Crystal record: MnNbO3 (R-3c)

MnNbO3 was modelled from CrWO3 (R-3c) by replacing W by Nb, then replacing Cr by Mn.

Method
r2SCAN: meta-GGA DFT (VASP), gave the structure
PBEsol: plane-wave DFT (GPAW), relaxed for itself
PET-OMat-S: machine-learned potential, relaxed for itself
LDA: plane-wave DFT (VASP), at the r2SCAN geometry

Computing times, on virtual CPUs of a shared Intel Xeon server
Method | k-points | One run
r2SCAN (VASP) | 7×7×7 | not given
PBEsol (GPAW) | 7×7×7 | 3.4 min on 8 CPUs
LDA (VASP) | 7×7×7 | not given
v2-sregTM (VASP) | 7×7×7 | not given
HSE06 (VASP) | 4×4×4 | not given
PET-OMat-S | n/a | under 1 s on 1 CPU
PBEsol+DMFT (w2dynamics) | 8×8×8 | not given
One run is the wall time to compute the 10-atom cell from scratch, at fixed geometry with those k-points, plus any analysis of its bands, orbitals and charges, which differs between methods. DMFT's k-points and times are for primitive cells, which can have fewer atoms, and one run covers its bands and all the iterations of its loop.

A machine-learned potential finds that this structure, once disturbed, distorts and gains at least 15 meV per atom. The formation energy's elemental references include antiferromagnetic fcc Mn. Optical values are for the mean permittivity over polarisations, from direct transitions, broadened by 0.1 eV or more, and lack excitons, local fields and phonons. They have a k-mesh of their own (10×10×10), which can leave them a few per cent off. Free electrons have Gaussian fillings of 0.2 eV here, and an assumed damping of 0.1 eV. In tests on known metals, the reflectance of orange or red light was typically 5 points off, but up to 30 in coloured ones such as copper and gold. Where d or f shells are partly filled, semilocal DFT can put their empty levels several eV too low, or make an insulator a metal, and the spectrum is then far off. In tests on known crystals, the index and extinction at 193 nm were typically 0.1 off, and at times 0.6. The spins were started parallel, and another order may lie lower.

Structure
{"space_group": "R-3c (No. 167, hexagonal axes)", "abc_angstrom": [5.363, 5.363, 14.005], "angles": [90, 90, 120], "sites": [["O", "18e", 0, 0.38, 0.25], ["Mn", "6a", 0, 0, 0.25], ["Nb", "6b", 0, 0, 0]]}

Stability
At 0 K, PET-OMat-S finds it unstable, with imaginary vibration at the zone centre (down to 97i cm⁻¹).

Properties
Property | Method and value
Formation energy (eV/atom) | r2SCAN gives −2.421, PBEsol gives −2.003
Spin moment per atom (μB) | r2SCAN gives 0.80, PBEsol gives 0.82, LDA gives 0.85
Volume per atom (Å³) | r2SCAN gives 11.63, PBEsol gives 11.40, PET-OMat-S gives 12.13
Reflectance at 589 nm (%) | r2SCAN gives 12.3, PBEsol gives 21.1
Refractive index at 589 nm | r2SCAN gives 1.80, PBEsol gives 2.26
Extinction coefficient at 193 nm | r2SCAN gives 1.10, PBEsol gives 1.30
Bulk modulus (GPa) | PET-OMat-S gives 173

It has no band gap in r2SCAN, and the states at the Fermi level are mainly Nb d. Dynamical mean-field theory (PBEsol+DMFT in w2dynamics; U = 6.8 eV and J = 0.76 eV on Mn d; U = 3.1 eV and J = 0.48 eV on Nb d; a static U of 8 eV on O p) describes the paramagnet at 600 K. Such results depend on U and J, and some true Mott insulators stay metals. The paramagnet is a metal whose carriers scatter off the localised d electrons of Mn, so no mass enhancement is given. It has unscreened d moments of up to 4.8 μB.